Computed properties of Zn3Sn (Pmmn)

The starting structure is that of Cu3Sn (Pmmn), with Cu replaced by Zn.

We optimised the atoms and lattice with plane-wave PBE, keeping the symmetry. For comparison we relaxed it with r2SCAN.

Computing times, on virtual CPUs of a shared Intel Xeon (Granite Rapids) server
Method | k-points | One run
PBE | 9×7×6 | 1.9 min on 1 CPU
r2SCAN | 9×7×6 | 73 s on 2 CPUs
One run is the wall time to compute the 8-atom cell from scratch, at fixed geometry with those k-points, plus any analysis of its bands, orbitals and charges, which differs between methods.

The density of states is a broadened average over interpolated bands, and can be 20% or more from the value at the Fermi level itself. PBE: This metal's shear constants change too much with the k-mesh or smearing to give. A review of the runs doubts the density of states and formation energy from r2SCAN, as this method may have relaxed the cell to another structure than the given one.

Property | PBE | r2SCAN
Formation energy (eV/atom) | 0.076 | 0.130
Bulk modulus (GPa) | 56 | n/a
Density of states within 0.4 eV of E_F (states/eV per atom) | 0.36 | 0.32

The machine-learned potential SevenNet-0 has no result, as it relaxes the crystal to another structure.

In PBE it is unstable against its elements.

Orthorhombic, Pmmn (No. 59, origin choice 1), with a = 4.263 Å, b = 5.455 Å, c = 6.516 Å
Zn 2b (1/2, 0, 0.236), 4e (0, 0.258, 0.134)
Sn 2a (0, 0, 0.585)